Trigonal Mg2PbCl6 from first principles

This crystal was derived from Mg2PbF6 (P-31m) by replacing F by Cl.

Method
Structure relaxed by HSE06 in the program VASP. Also run on that structure: GLLB-SC (GPAW). Relaxed separately: r2SCAN (VASP) and the machine-learned potential PET-MAD-S 1.6.

Computing times, on virtual CPUs of a shared Intel Xeon server
Method | k-points | One run
HSE06 (VASP) | 3×3×3 | not given
r2SCAN (VASP) | 5×5×4 | not given
GLLB-SC (GPAW) | 5×5×4 | 1.7 min on 2 CPUs
mTASK (VASP) | 5×5×4 | not given
DD-RSH-CAM (VASP) | 3×3×2 | not given
HSE06+BSE (VASP) | 4×4×3 | not given
PET-MAD-S 1.6 | n/a | under 1 s on 1 CPU
One run is the wall time to compute the 9-atom cell from scratch, at fixed geometry with those k-points, plus any analysis of its bands, orbitals and charges, which differs between methods. One run of DD-RSH-CAM (VASP) leaves out the run for its permittivity. Semilocal runs correct the energies, forces and stresses of HSE06 (VASP) for a coarse k-mesh, and a single run's time leaves them out. The time of a method with +BSE in its name includes its semilocal bands and screening, but not the run whose gap it borrows.

Spin-orbit coupling is left out of the properties listed below, though the crystal holds Pb. The HSE06 k-mesh is coarse, which can put its gap about 0.05 eV off.

Structure
The crystal is trigonal (P-31m). Its primitive cell in fractional coordinates:
a, b, c = 6.496, 6.496, 6.257 Å; α, β, γ = 90°, 90°, 120°
Cl 0.364 0 0.2754
Cl 0.636 0 0.7246
Cl 0 0.364 0.2754
Cl 0 0.636 0.7246
Cl 0.636 0.636 0.2754
Cl 0.364 0.364 0.7246
Mg 0.3333 0.6667 0.5
Mg 0.6667 0.3333 0.5
Pb 0 0 0

Mg has 6 Cl at 2.50 Å; Pb has 6 Cl at 2.93 Å.

Properties
Property | HSE06 | r2SCAN | PET-MAD-S 1.6 | GLLB-SC
Band gap (eV) | 5.23 | 4.71 | n/a | 6.73
Formation energy (eV/atom) | −1.719 | −1.881 | −1.903 | n/a
Volume per atom (Å³) | 25.41 | 25.09 | 25.29 | n/a
Bulk modulus (GPa) | 37 | 39 | 39 | n/a
Harmonic-mean electron mass (m_e) | n/a | 0.891 | n/a | 0.971
Shear modulus (GPa) | 16 | 16 | 17 | n/a
Debye temperature from elasticity (K) | 243 | 247 | 250 | n/a
Highest TO phonon at Γ (cm⁻¹) | n/a | n/a | 285 | n/a

Excitons were added by the Bethe-Salpeter equation (HSE06+BSE, in VASP), on PBEsol bands moved rigidly to the gap of HSE06. In tests, such excitons' binding energies lay up to 35% above those of published calculations. The ions are held still. In a polar crystal their screening weakens the real binding, at times severalfold if it is well under 1 eV. The equation's k-mesh and limited bands can put its refractive index 5% off, or 10% near the absorption edge. HSE06's gap is often 1 to 3 eV too narrow in a wide-gap crystal, and about 1 eV in a thin film, which puts the excitons too low by as much, and an index up to 15% too high. In HSE06+BSE, the lowest direct exciton's binding energy is 0.88 eV, the lowest bright exciton's energy is 4.38 eV and the mean refractive index at 589 nm is 2.14. The binding energy counts from the smallest direct gap, and that exciton is bright.

Stability
At 0 K, PBEsol in the program VASP finds no imaginary vibration at the zone centre.